Crystal record: EuRh6Si4 (P-6m2)

The starting structure is that of GdRh6Ge4 (P-6m2), with Gd replaced by Eu, and Ge replaced by Si.

VASP relaxed the atoms and the lattice in PBE+U, with PBE PAW potentials (Si, Rh_pv, Eu), a 520 eV cutoff, Gaussian smearing of 0.1 eV, U = 6 eV on Eu f and 4×4×7 k-points along the computed cell's own vectors. The spins are collinear and spin–orbit coupling is left out, so no moment has an orbital part. An atom's moment is the part within a sphere round it, so the atoms' moments needn't add up to the cell's. In a test, a search of spin orders like the one below ended with antiparallel spins for three in four known antiferromagnets, and with parallel ones for seven in eight ferromagnets.

Computing times, on virtual CPUs of a shared Intel Xeon server
Method | k-points | Work | Runs | Total CPU time
PBE+U (VASP) | 4×4×7 | 1 cell of 11 atoms, relaxed | 6 | 40 h
A total includes any relaxation, mostly from another method's geometry, and further runs for band edges, spin states, other properties or references, whose cells and meshes can differ.

The PBE+U formation energy is against the pure elements, each relaxed by the same method, and has no fitted corrections. In a test on known compounds, such values lay typically 0.05 eV per atom from measured enthalpies, and over 0.18 in one case of ten. It doesn't show whether the crystal is stable against other compounds.

The crystal is hexagonal (P-6m2). Its 11-atom cell in JSON:
{"lattice_angstrom": [[7.0631, 0.0, 0.0], [-3.5315, 6.1168, 0.0], [0.0, 0.0, 3.8011]], "species": ["Si", "Si", "Si", "Si", "Rh", "Rh", "Rh", "Rh", "Rh", "Rh", "Eu"], "fractional": [[0.3333, 0.6667, 0.0], [0.7976, 0.5952, 0.5], [0.4048, 0.2024, 0.5], [0.7976, 0.2024, 0.5], [0.5333, 0.0665, 0.0], [0.9335, 0.4667, 0.0], [0.5333, 0.4667, 0.0], [0.2006, 0.4011, 0.5], [0.5989, 0.7994, 0.5], [0.2006, 0.7994, 0.5], [0.0, 0.0, 0.0]]}

Spin moments in μB, in the same order of atoms:
PBE+U: 0.00 0.00 0.00 0.00 −0.01 −0.01 −0.01 −0.02 −0.02 −0.02 6.66

Net spin moment of the 11-atom cell: PBE+U gives 6.96 μB
Formation energy: PBE+U gives −0.885 eV/atom
Volume: PBE+U gives 14.93 Å³ per atom

In PBE+U the state given has parallel spins, and no gap or one of under 0.1 eV. Its spins started with sizes of 7 μB on Eu. The crystal was first relaxed from a start with parallel spins, and two other patterns of signs were then tried at that geometry. The first state is the one given. The nearest other had antiparallel spins that cancel, and lay within 1 meV per atom of Eu of it, above or below. So small a difference leaves the true order open. The relaxation kept the symmetry of the atoms and their starting spins. Any distortions of under 0.02 Å were then averaged out.